Relaxed structures: BaPuO3

In BaPuO3, every Pu atom was replaced by Ti, Ta or Pb. Each began in the structure of BaPuO3, and the atoms and the lattice relaxed within its symmetry.

BaPuO3 (Pm-3m), spin-polarized, unstable to distortion according to a learned potential, relaxed in PBEsol (our DFT code):
{"group": "Pm-3m", "cell": {"a": 4.349}, "sites": [["Ba", "1a", 0, 0, 0], ["O", "3c", 0, 0.5, 0.5], ["Pu", "1b", 0.5, 0.5, 0.5]]}

BaPuO3 (Pm-3m), spin-polarized, unstable to distortion according to a learned potential, relaxed in PBEsol+U (VASP):
{"group": "Pm-3m", "cell": {"a": 4.403}, "sites": [["Ba", "1a", 0, 0, 0], ["O", "3c", 0, 0.5, 0.5], ["Pu", "1b", 0.5, 0.5, 0.5]]}

BaPuO3 (Pm-3m), spin-polarized, unstable to distortion according to a learned potential, relaxed in r2SCAN (VASP):
{"group": "Pm-3m", "cell": {"a": 4.389}, "sites": [["Ba", "1a", 0, 0, 0], ["O", "3c", 0, 0.5, 0.5], ["Pu", "1b", 0.5, 0.5, 0.5]]}

BaPuO3 (Pm-3m), spin-polarized, unstable to distortion according to a learned potential, relaxed in OFR2 (VASP):
{"group": "Pm-3m", "cell": {"a": 4.357}, "sites": [["Ba", "1a", 0, 0, 0], ["O", "3c", 0, 0.5, 0.5], ["Pu", "1b", 0.5, 0.5, 0.5]]}

BaPuO3 (Pm-3m), spin-polarized, unstable to distortion according to a learned potential, relaxed in HSE06 (our DFT code):
{"group": "Pm-3m", "cell": {"a": 4.387}, "sites": [["Ba", "1a", 0, 0, 0], ["O", "3c", 0, 0.5, 0.5], ["Pu", "1b", 0.5, 0.5, 0.5]]}

BaPuO3 (Pm-3m), spin-polarized, unstable to distortion according to a learned potential, relaxed in HISS (our DFT code):
{"group": "Pm-3m", "cell": {"a": 4.383}, "sites": [["Ba", "1a", 0, 0, 0], ["O", "3c", 0, 0.5, 0.5], ["Pu", "1b", 0.5, 0.5, 0.5]]}

BaTiO3 (Pm-3m), unstable to distortion according to a learned potential, relaxed in PBEsol+U (VASP):
{"group": "Pm-3m", "cell": {"a": 3.971}, "sites": [["Ba", "1a", 0, 0, 0], ["O", "3c", 0, 0.5, 0.5], ["Ti", "1b", 0.5, 0.5, 0.5]]}

BaTiO3 (Pm-3m), unstable to distortion according to a learned potential, relaxed in OFR2 (VASP):
{"group": "Pm-3m", "cell": {"a": 3.976}, "sites": [["Ba", "1a", 0, 0, 0], ["O", "3c", 0, 0.5, 0.5], ["Ti", "1b", 0.5, 0.5, 0.5]]}

BaTaO3 (Pm-3m), relaxed in PBEsol+U (VASP):
{"group": "Pm-3m", "cell": {"a": 4.072}, "sites": [["Ba", "1a", 0, 0, 0], ["O", "3c", 0, 0.5, 0.5], ["Ta", "1b", 0.5, 0.5, 0.5]]}

BaTaO3 (Pm-3m), relaxed in OFR2 (VASP):
{"group": "Pm-3m", "cell": {"a": 4.078}, "sites": [["Ba", "1a", 0, 0, 0], ["O", "3c", 0, 0.5, 0.5], ["Ta", "1b", 0.5, 0.5, 0.5]]}

BaPbO3 (Pm-3m), unstable to distortion according to a learned potential, relaxed in PBEsol+U (VASP):
{"group": "Pm-3m", "cell": {"a": 4.282}, "sites": [["Ba", "1a", 0, 0, 0], ["O", "3c", 0, 0.5, 0.5], ["Pb", "1b", 0.5, 0.5, 0.5]]}

BaPbO3 (Pm-3m), unstable to distortion according to a learned potential, relaxed in OFR2 (VASP):
{"group": "Pm-3m", "cell": {"a": 4.288}, "sites": [["Ba", "1a", 0, 0, 0], ["O", "3c", 0, 0.5, 0.5], ["Pb", "1b", 0.5, 0.5, 0.5]]}

BaPbO3 (Pm-3m), unstable to distortion according to a learned potential, relaxed in HSE06 (our DFT code):
{"group": "Pm-3m", "cell": {"a": 4.272}, "sites": [["Ba", "1a", 0, 0, 0], ["O", "3c", 0, 0.5, 0.5], ["Pb", "1b", 0.5, 0.5, 0.5]]}

BaTaO3 (Pm-3m), held on the lattice of BaPuO3, relaxed in PBEsol (our DFT code):
{"group": "Pm-3m", "cell": {"a": 4.349}, "sites": [["Ba", "1a", 0, 0, 0], ["O", "3c", 0, 0.5, 0.5], ["Ta", "1b", 0.5, 0.5, 0.5]]}

BaTaO3 (Pm-3m), held on the lattice of BaPuO3, relaxed in PBEsol+U (VASP):
{"group": "Pm-3m", "cell": {"a": 4.403}, "sites": [["Ba", "1a", 0, 0, 0], ["O", "3c", 0, 0.5, 0.5], ["Ta", "1b", 0.5, 0.5, 0.5]]}

BaTaO3 (Pm-3m), held on the lattice of BaPuO3, relaxed in r2SCAN (VASP):
{"group": "Pm-3m", "cell": {"a": 4.389}, "sites": [["Ba", "1a", 0, 0, 0], ["O", "3c", 0, 0.5, 0.5], ["Ta", "1b", 0.5, 0.5, 0.5]]}

BaTaO3 (Pm-3m), held on the lattice of BaPuO3, relaxed in OFR2 (VASP):
{"group": "Pm-3m", "cell": {"a": 4.357}, "sites": [["Ba", "1a", 0, 0, 0], ["O", "3c", 0, 0.5, 0.5], ["Ta", "1b", 0.5, 0.5, 0.5]]}

BaTaO3 (Pm-3m), held on the lattice of BaPuO3, relaxed in HSE06 (our DFT code):
{"group": "Pm-3m", "cell": {"a": 4.387}, "sites": [["Ba", "1a", 0, 0, 0], ["O", "3c", 0, 0.5, 0.5], ["Ta", "1b", 0.5, 0.5, 0.5]]}
